Relaxed structures: Y2TaNbO8

The amount of N in Y2TaNbO8 was varied, by putting it in place of one O atom (site 3 of 4) in cells of 24 and 12 atoms. In each cell the atoms and the lattice relaxed.

N substituting for O (site 3 of 4) in Y2TaNbO8 (P2), 6.25% N, spin-polarized, relaxed in r2SCAN (VASP):
24
Lattice="4.4231 0.0173 5.4549 -5.0784 5.4258 -0.1954 -5.1622 -5.5032 -0.1625" pbc="T T T"
O -5.236 -3.084 -0.093
O -5.173 2.387 -0.125
N -7.713 0.324 0.232
O -2.628 0.437 0.428
Nb -6.522 1.58 1.071
Y -4.029 -1.338 1.196
Y -4.004 4.102 1.164
Nb -1.443 1.603 1.254
O -5.359 0.426 1.952
O -0.285 0.443 2.125
O -2.817 -3.122 2.459
O -5.564 -2.439 2.536
O -2.777 2.361 2.472
O -0.438 -2.383 2.756
O -2.966 -0.493 3.052
O 2.117 -0.458 3.251
Y -4.352 1.259 3.802
Ta -1.812 -1.675 3.938
Ta -1.778 3.794 3.908
Y 0.777 1.291 3.982
O -5.816 -0.475 4.591
O -0.725 -0.415 4.812
O -3.2 -2.461 5.097
O 1.931 -2.384 5.306

N substituting for O (site 3 of 4) in Y2TaNbO8 (P2), 6.25% N, spin-polarized, relaxed in PBEsol (VASP):
24
Lattice="4.4 0.0152 5.4155 -5.0551 5.374 -0.1932 -5.1432 -5.4548 -0.1529" pbc="T T T"
O -5.215 -3.035 -0.072
O -5.155 2.376 -0.117
N -7.648 0.272 0.21
O -2.622 0.409 0.427
Nb -6.512 1.543 1.055
Y -4.016 -1.327 1.197
Nb -1.439 1.586 1.247
Y -3.987 4.06 1.154
O -5.332 0.411 1.952
O -0.278 0.425 2.11
O -2.81 -3.081 2.445
O -5.538 -2.435 2.534
O -2.771 2.351 2.454
O -0.434 -2.363 2.755
O -2.96 -0.468 3.034
O 2.107 -0.434 3.217
Y -4.339 1.25 3.789
Ta -1.814 -1.662 3.921
Ta -1.773 3.754 3.885
Y 0.77 1.281 3.956
O -5.791 -0.455 4.57
O -0.719 -0.389 4.785
O -3.206 -2.473 5.06
O 1.902 -2.382 5.263

N substituting for O (site 3 of 4) in Y2TaNbO8 (P2), 12.5% N, spin-polarized, relaxed in r2SCAN (VASP):
12
Lattice="-5.0434 -0.2852 -0.4121 0.4489 0.0335 -5.4537 -0.3046 -5.4184 -0.0089" pbc="T T T"
N -2.183 -5.41 -5.323
O 0.206 -2.777 -5.181
Nb -1.095 -4.038 -4.404
Y -3.559 -1.568 -4.319
O -5.024 -5.152 -3.582
O -2.471 -3.356 -3.363
O -2.387 -0.684 -2.509
O 0.023 -2.194 -2.333
Y -3.884 -4.264 -1.754
Ta -1.302 -1.45 -1.195
O -2.609 -2.725 -0.53
O -0.067 -0.116 -0.343

N substituting for O (site 3 of 4) in Y2TaNbO8 (P2), 12.5% N, spin-polarized, relaxed in PBEsol (VASP):
12
Lattice="-5.026 -0.2955 -0.4083 0.4487 0.0297 -5.4161 -0.3162 -5.3835 -0.0134" pbc="T T T"
N -2.162 -5.401 -5.304
O 0.196 -2.763 -5.159
Nb -1.11 -4.017 -4.384
Y -3.552 -1.561 -4.289
O -5.017 -5.124 -3.553
O -2.474 -3.34 -3.327
O -2.391 -0.691 -2.506
O 0.034 -2.168 -2.323
Y -3.882 -4.245 -1.745
Ta -1.31 -1.447 -1.176
O -2.62 -2.725 -0.516
O -0.046 -0.118 -0.335
